Relaxed structures: Zn3Al2Sn3N8

In Zn3Al2Sn3N8, one Sn atom in 6 (site 1 of 3) was replaced by Ge or Pb. All runs used one cell of 32 atoms, in which the atoms and the lattice relaxed.

Zn3Al2Sn3N8 (Pm), relaxed in HSE06:
{"group": "Pm", "cell": {"a": 5.784, "b": 3.343, "c": 10.706, "beta": 90.0}, "sites": [["Al", "1a", 0.9863, 0, 0.7613], ["Al", "1b", 0.5114, 0.5, 0.7648], ["N", "1a", 0.0012, 0, 0.4439], ["N", "1a", 0.3287, 0, 0.1882], ["N", "1a", 0.3362, 0, 0.7026], ["N", "1a", 0.9989, 0, 0.9318], ["N", "1b", 0.5, 0.5, 0.9355], ["N", "1b", 0.5005, 0.5, 0.4364], ["N", "1b", 0.8309, 0.5, 0.7033], ["N", "1b", 0.8368, 0.5, 0.1883], ["Sn", "1a", 0.3333, 0, 0.5128], ["Sn", "1a", 0.9977, 0, 0.2529], ["Sn", "1b", 0.5006, 0.5, 0.238], ["Zn", "1a", 0.3293, 0, 0.9687], ["Zn", "1b", 0.837, 0.5, 0.9712], ["Zn", "1b", 0.838, 0.5, 0.5189]]}

Ge substituting for Sn (site 1 of 3) in Zn3Al2Sn3N8 (Pm), 1 in 6, relaxed in r2SCAN:
32
Lattice="5.7219 3.3119 0.0054 -5.7219 3.3119 -0.0054 0.0101 -3.3119 10.6333" pbc="T T T"
Zn -0.912 1.63 0.248
Zn -0.912 4.994 0.248
Zn -3.863 3.312 0.274
Zn 1.884 3.312 0.277
N -2.854 1.662 0.645
N 2.868 1.65 0.65
N -0.017 3.312 0.691
N -0.006 0 0.77
Al 2.921 1.649 2.497
Al -2.801 1.663 2.491
Al -0.077 3.312 2.535
Al -0.072 0 2.587
N -3.801 3.312 3.143
N -0.97 1.667 3.169
N 1.908 3.312 3.151
N -0.97 4.957 3.169
Zn -0.929 1.666 5.15
Sn 1.92 0 5.195
Zn 4.792 1.646 5.155
Sn 1.899 3.312 5.208
N -0.005 0 5.912
N -2.835 1.652 6.004
N 2.887 1.659 6.01
N -0.003 3.312 6.03
Ge 0.006 3.312 7.888
Sn -0.03 0 7.971
Sn -2.83 1.634 8.141
Sn 2.892 1.678 8.147
N -0.837 -1.803 8.607
N -3.988 0 8.606
N -0.837 1.803 8.607
N 1.89 0 8.665

Ge substituting for Sn (site 1 of 3) in Zn3Al2Sn3N8 (Pm), 1 in 6, relaxed in PBEsol:
32
Lattice="5.7104 3.3062 0.0051 -5.7104 3.3062 -0.0051 0.0095 -3.3062 10.6308" pbc="T T T"
Zn -0.911 1.628 0.238
Zn -0.911 4.985 0.238
Zn -3.855 3.306 0.262
Zn 1.881 3.306 0.266
N 2.862 1.647 0.642
N -2.848 1.659 0.636
N -0.017 3.306 0.682
N -0.007 0 0.762
Al 2.913 1.646 2.498
Al -2.797 1.66 2.493
Al -0.075 3.306 2.536
Al -0.071 0 2.59
N -3.796 3.306 3.135
N 1.901 3.306 3.144
N -0.967 1.665 3.174
N -0.967 4.948 3.174
Zn -0.926 1.666 5.149
Sn 1.914 0 5.19
Zn 4.784 1.641 5.154
Sn 1.891 3.306 5.204
N -0.016 0 5.902
N -2.818 1.65 5.995
N 2.892 1.657 6
N -0.014 3.306 6.027
Ge 0.005 3.306 7.894
Sn -0.033 0 7.965
Sn -2.822 1.628 8.131
Sn 2.888 1.679 8.136
N -0.833 -1.8 8.634
N -3.983 0 8.634
N -0.833 1.8 8.634
N 1.886 0 8.685

Ge substituting for Sn (site 1 of 3) in Zn3Al2Sn3N8 (Pm), 1 in 6, relaxed in HSE06:
32
Lattice="5.7361 3.3178 0.005 -5.7361 3.3178 -0.005 0.0095 -3.3178 10.5821" pbc="T T T"
Zn -0.912 1.634 0.266
Zn -3.875 3.318 0.293
Zn 1.884 3.318 0.298
Zn -0.912 5.002 0.266
N -2.861 1.665 0.628
N 2.875 1.653 0.633
N -0.018 3.318 0.686
N -0.006 0 0.764
Al -2.806 1.666 2.471
Al 2.931 1.652 2.476
Al -0.082 3.318 2.52
Al -0.077 0 2.571
N -3.806 3.318 3.141
N 1.917 3.318 3.148
N -0.976 1.67 3.155
N -0.976 4.966 3.155
Zn -0.933 1.668 5.132
Zn 4.803 1.65 5.137
Sn 1.931 0 5.179
Sn 1.912 3.318 5.191
N 0.01 0 5.89
N -2.856 1.655 5.992
N 2.881 1.662 5.997
N 0.012 3.318 5.992
Ge 0.006 3.318 7.838
Sn -0.017 0 7.933
Sn -2.846 1.648 8.124
Sn 2.89 1.67 8.129
N -0.85 -1.793 8.52
N -3.983 0 8.522
N -0.85 1.793 8.52
N 1.891 0 8.606

Pb substituting for Sn (site 1 of 3) in Zn3Al2Sn3N8 (Pm), 1 in 6, relaxed in r2SCAN:
32
Lattice="5.7722 3.3408 -0.0058 -5.7722 3.3408 0.0058 -0.0109 -3.3408 10.8519" pbc="T T T"
Zn -0.948 1.677 0.293
Zn -3.868 3.341 0.31
Zn 1.905 3.341 0.33
Zn -0.948 5.004 0.293
N -2.893 1.67 0.735
N 2.879 1.67 0.729
N -0.007 0 0.751
N -0.001 3.341 0.773
Al -0.075 0 2.591
Al -2.823 1.667 2.57
Al 2.949 1.673 2.564
Al -0.072 3.341 2.612
N -0.975 1.662 3.205
N -3.835 3.341 3.233
N 1.955 3.341 3.202
N -0.975 5.02 3.205
Zn -0.938 1.654 5.185
Zn 4.834 1.686 5.18
Sn 1.936 3.341 5.249
Sn 1.916 0 5.282
N -0.021 3.341 5.863
N -0.013 0 6.034
N -2.867 1.668 6.103
N 2.905 1.673 6.097
Sn -0.031 0 8.105
Pb -0.048 3.341 8.066
Sn -2.892 1.66 8.245
Sn 2.88 1.681 8.239
N 1.893 0 8.833
N -0.992 -1.592 8.937
N -3.827 0 8.927
N -0.992 1.592 8.937

Pb substituting for Sn (site 1 of 3) in Zn3Al2Sn3N8 (Pm), 1 in 6, relaxed in PBEsol:
32
Lattice="5.7552 3.3335 -0.0054 -5.7552 3.3335 0.0054 -0.0102 -3.3335 10.8386" pbc="T T T"
Zn -0.944 1.673 0.286
Zn -3.856 3.334 0.298
Zn 1.899 3.334 0.312
Zn -0.944 4.994 0.286
N -0.008 0 0.742
N -2.886 1.666 0.72
N 2.87 1.667 0.715
N -0.001 3.334 0.764
Al -0.072 0 2.592
Al -2.818 1.664 2.565
Al 2.937 1.67 2.56
Al -0.069 3.334 2.614
N -0.973 1.658 3.205
N -3.828 3.334 3.221
N 1.944 3.334 3.19
N -0.973 5.009 3.205
Zn -0.936 1.649 5.181
Zn 4.819 1.684 5.175
Sn 1.931 3.334 5.242
Sn 1.912 0 5.274
N -0.031 3.334 5.848
N -0.022 0 6.02
N -2.844 1.665 6.092
N 2.911 1.668 6.087
Pb -0.046 3.334 8.049
Sn -0.032 0 8.095
Sn -2.882 1.656 8.234
Sn 2.873 1.677 8.229
N -3.82 0 8.944
N 1.886 0 8.859
N -0.983 -1.593 8.952
N -0.983 1.593 8.952

Pb substituting for Sn (site 1 of 3) in Zn3Al2Sn3N8 (Pm), 1 in 6, relaxed in HSE06:
32
Lattice="5.7966 3.349 -0.0021 -5.7966 3.349 0.0021 -0.0041 -3.349 10.7975" pbc="T T T"
Zn -0.951 1.68 0.321
Zn -3.882 3.349 0.343
Zn -0.951 5.018 0.321
Zn 1.912 3.349 0.36
N -0.006 0 0.742
N -2.902 1.674 0.726
N 2.895 1.675 0.724
N -0.002 3.349 0.76
Al 2.966 1.676 2.548
Al -0.079 0 2.57
Al -2.831 1.673 2.55
Al -0.079 3.349 2.585
N -0.979 1.669 3.198
N -3.847 3.349 3.225
N 1.96 3.349 3.207
N -0.979 5.029 3.198
Zn -0.94 1.662 5.171
Zn 4.857 1.687 5.169
Sn 1.941 3.349 5.236
Sn 1.926 0 5.258
N -0.003 3.349 5.9
N 0.005 0 6.007
N -2.899 1.673 6.075
N 2.898 1.676 6.073
Sn -0.019 0 8.058
Pb -0.027 3.349 8.053
Sn -2.9 1.669 8.2
Sn 2.897 1.68 8.198
N 1.908 0 8.738
N -0.985 -1.613 8.819
N -3.837 0 8.82
N -0.985 1.613 8.819
